Relaxed structures: TiTa2NbCo8

One point defect at a time was put into TiTa2NbCo8: Co vacancy (site 1 of 4); Co vacancy (site 3 of 4); Ta vacancy (next to 12 Co, 2 Nb and 2 Ta). The perfect cell has 24 atoms. Its lattice was held, and the atoms relaxed.

TiTa2NbCo8 (Pmm2), spin-polarized, relaxed in r2SCAN:
{"group": "Pmm2", "cell": {"a": 4.764, "b": 4.77, "c": 6.736}, "sites": [["Co", "2e", 0.2499, 0, 0.3744], ["Co", "2f", 0.2494, 0.5, 0.8756], ["Co", "2g", 0, 0.2521, 0.6218], ["Co", "2h", 0.5, 0.2518, 0.1282], ["Nb", "1a", 0, 0, 0.9985], ["Ta", "1c", 0.5, 0, 0.7532], ["Ta", "1d", 0.5, 0.5, 0.5013], ["Ti", "1b", 0, 0.5, 0.2471]]}

TiTa2NbCo8 (Pmm2), spin-polarized, relaxed in PBEsol:
{"group": "Pmm2", "cell": {"a": 4.682, "b": 4.683, "c": 6.622}, "sites": [["Co", "2e", 0.2499, 0, 0.376], ["Co", "2f", 0.2511, 0.5, 0.8745], ["Co", "2g", 0, 0.2504, 0.6239], ["Co", "2h", 0.5, 0.2518, 0.1254], ["Nb", "1a", 0, 0, 0.0055], ["Ta", "1c", 0.5, 0, 0.7515], ["Ta", "1d", 0.5, 0.5, 0.4949], ["Ti", "1b", 0, 0.5, 0.2483]]}

A neutral Co vacancy (site 1 of 4) in TiTa2NbCo8 (Pmm2), 24-atom cell, spin-polarized, relaxed in r2SCAN (doubtful):
23
Lattice="-4.77 4.7643 0 4.77 4.7643 0 0 -4.7643 -6.7363" pbc="T T T"
Nb -4.722 0 -6.708
Co 2.38 -1.19 -5.89
Co 2.38 1.19 -5.89
Co -2.316 -1.174 -5.84
Co -2.316 1.174 -5.84
Ta 0.013 -2.405 -5.079
Ta 0.013 2.405 -5.079
Co 1.126 0 -4.213
Co -1.19 4.764 -4.193
Co 1.332 4.764 -4.142
Ta -2.419 2.394 -3.368
Ta 2.351 2.37 -3.368
Co -0.084 -1.172 -2.59
Co -0.084 1.172 -2.59
Co 0.01 3.576 -2.529
Co 0.01 5.953 -2.529
Ti -2.415 4.764 -1.675
Ti 2.401 4.764 -1.615
Co -1.204 2.374 -0.867
Co 1.197 2.357 -0.868
Co -1.204 7.155 -0.867
Co 1.197 7.171 -0.868
Nb -0.03 4.764 -0.025

A neutral Co vacancy (site 1 of 4) in TiTa2NbCo8 (Pmm2), 24-atom cell, spin-polarized, relaxed in PBEsol:
23
Lattice="-4.6829 4.6819 0 4.6829 4.6819 0 0 -4.6819 -6.6223" pbc="T T T"
Co 2.281 -1.183 -5.818
Co 2.281 1.183 -5.818
Co -2.216 -1.151 -5.691
Co -2.216 1.151 -5.691
Ta 0 -2.359 -4.981
Ta 0 2.359 -4.981
Co 1.135 0 -4.124
Co -1.165 4.682 -4.137
Co 1.221 4.682 -4.137
Ta 2.332 2.315 -3.271
Ta -2.351 2.367 -3.271
Co -0.132 -1.145 -2.589
Co -0.132 1.145 -2.589
Co 0.054 3.504 -2.469
Co 0.054 5.86 -2.469
Ti -2.317 4.682 -1.632
Ti 2.324 4.682 -1.634
Co 1.183 2.169 -0.838
Co -1.173 2.344 -0.827
Co -1.173 7.02 -0.827
Co 1.183 7.194 -0.838
Nb 0.019 4.682 -0.054
Nb -0.019 0 -0.028

A neutral Co vacancy (site 3 of 4) in TiTa2NbCo8 (Pmm2), 24-atom cell, spin-polarized, relaxed in r2SCAN (doubtful):
23
Lattice="-4.77 4.7643 0 4.77 4.7643 0 0 -4.7643 -6.7363" pbc="T T T"
Nb -0.02 -0.007 -6.709
Nb 4.75 0.007 -6.709
Co -2.445 -1.21 -5.947
Co 2.39 -1.18 -5.921
Co -2.38 1.18 -5.921
Co 2.325 1.21 -5.947
Ta -0.033 -2.382 -5.098
Ta 0.019 2.382 -5.036
Co -1.202 -0.03 -4.177
Co 1.205 -0.002 -4.183
Co -1.202 4.795 -4.177
Co 1.205 4.767 -4.183
Ta -2.384 2.382 -3.455
Ta 2.416 2.382 -3.366
Co 0.078 -1.214 -2.469
Co -0.008 1.186 -2.508
Co -0.008 3.578 -2.508
Co 0.078 5.979 -2.469
Ti -2.376 4.751 -1.667
Ti 2.394 4.778 -1.667
Co -1.315 2.382 -0.901
Co 1.202 2.382 -0.868
Co -1.123 7.146 -0.843

A neutral Co vacancy (site 3 of 4) in TiTa2NbCo8 (Pmm2), 24-atom cell, spin-polarized, relaxed in PBEsol:
23
Lattice="-4.6829 4.6819 0 4.6829 4.6819 0 0 -4.6819 -6.6223" pbc="T T T"
Co -2.444 -1.201 -5.874
Co 2.239 1.201 -5.874
Co 2.404 -1.171 -5.762
Co -2.279 1.171 -5.762
Ta 0.009 -2.341 -5.009
Ta 0.011 2.341 -4.942
Co 1.153 -0.003 -4.151
Co 1.153 4.685 -4.151
Co -1.188 -0.165 -4.111
Co -1.188 4.847 -4.111
Ta -2.326 2.341 -3.323
Ta 2.359 2.341 -3.248
Co -0.04 1.163 -2.511
Co -0.04 3.519 -2.511
Co 0.123 -1.196 -2.402
Co 0.123 5.878 -2.402
Ti -2.354 4.667 -1.649
Ti 2.329 4.696 -1.649
Co -1.218 2.341 -0.829
Co 1.178 2.341 -0.826
Co -1.144 7.023 -0.835
Nb -0.02 4.695 -0.041
Nb 4.663 4.669 -0.041

A neutral Ta vacancy (next to 12 Co, 2 Nb and 2 Ta) in TiTa2NbCo8 (Pmm2), 24-atom cell, spin-polarized, relaxed in r2SCAN:
{"group": "Fmm2", "cell": {"a": 9.529, "b": 9.54, "c": 13.473}, "sites": [["Co", "8c", 0, 0.1244, 0.1889], ["Co", "8c", 0, 0.1278, 0.6834], ["Co", "8d", 0.1238, 0, 0.56], ["Co", "8d", 0.127, 0, 0.0652], ["Co", "16e", 0.1247, 0.2489, 0.8122], ["Co", "16e", 0.249, 0.1258, 0.9387], ["Nb", "8d", 0.2286, 0, 0.7605], ["Ta", "4a", 0, 0, 0.3734], ["Ta", "8c", 0, 0.2299, 0.9907], ["Ti", "8b", 0.25, 0.25, 0.1257]]}

A neutral Ta vacancy (next to 12 Co, 2 Nb and 2 Ta) in TiTa2NbCo8 (Pmm2), 24-atom cell, spin-polarized, relaxed in PBEsol:
{"group": "Fmm2", "cell": {"a": 9.364, "b": 9.366, "c": 13.245}, "sites": [["Co", "8c", 0, 0.1228, 0.1887], ["Co", "8c", 0, 0.1308, 0.6828], ["Co", "8d", 0.1224, 0, 0.5607], ["Co", "8d", 0.1295, 0, 0.0656], ["Co", "16e", 0.1242, 0.2482, 0.3114], ["Co", "16e", 0.2462, 0.125, 0.4394], ["Nb", "8d", 0.2238, 0, 0.7601], ["Ta", "4a", 0, 0, 0.3728], ["Ta", "8c", 0, 0.2276, 0.9912], ["Ti", "8b", 0.25, 0.25, 0.1257]]}
